Crystal record: LaAsP (P21/c)

The starting structure is a calculated one, made by putting other elements into a structure from the Materials Project or the Crystallography Open Database and relaxing it with the learned potential PET-OMat.

The geometry is from r2SCAN (our DFT code, 500 eV cutoff) under symmetry constraints. Values from PBEsol (our DFT code), the machine-learned potential PET-MAD-S 1.6 and N12 (VASP) follow a separate relaxation.

Computing times, on virtual CPUs of a shared AMD EPYC server
Method | k-points | One run
r2SCAN (our DFT code) | 7×4×3 | 94 s on 1 CPU
r2SCAN (VASP) | 7×4×3 | not given
PBEsol (our DFT code) | 7×4×3 | 44 s on 1 CPU
N12 (VASP) | 7×4×3 | not given
r2SCAN+SOC (our DFT code) | 7×4×3 | 1.7 min on 2 CPUs
HSE06 (our DFT code) | 4×2×2 | 93 s on 1 CPU
HSE06 (VASP) | 4×2×2 | not given
PET-MAD-S 1.6 | n/a | under 1 s on 1 CPU
One run is the wall time to compute the 12-atom cell from scratch, at fixed geometry with those k-points, plus any analysis of its bands, orbitals and charges, which differs between methods. Semilocal runs correct the energies, forces and stresses of HSE06 (our DFT code) and HSE06 (VASP) for a coarse k-mesh, and a single run's time leaves them out.

The formation energy's elemental references include orthorhombic P. N12 is a nonseparable gradient functional of the Minnesota family, fitted to molecules and solids.

The crystal is monoclinic (P21/c). Its primitive cell in POSCAR format:
LaAsP
1.0
4.1718 0 0.0313
0 6.8589 0
-3.0267 0 10.1393
P As La
4 4 4
Direct
0.4702 0.6575 0.168
0.5298 0.3425 0.832
0.5298 0.1575 0.332
0.4702 0.8425 0.668
0.2857 0.127 0.9496
0.7143 0.873 0.0504
0.7143 0.627 0.5504
0.2857 0.373 0.4496
0.0884 0.6783 0.8582
0.9116 0.3217 0.1418
0.9116 0.1783 0.6418
0.0884 0.8217 0.3582

Method | Formation energy (eV/atom) | Bulk modulus (GPa) | Shear modulus (GPa)
r2SCAN | −1.237 | n/a | n/a
PBEsol | −1.082 | 69 | 42
PET-MAD-S 1.6 | −1.226 | 60 | 37
N12 | −1.051 | n/a | n/a

At 0 K, PBEsol finds no imaginary vibration at the zone centre.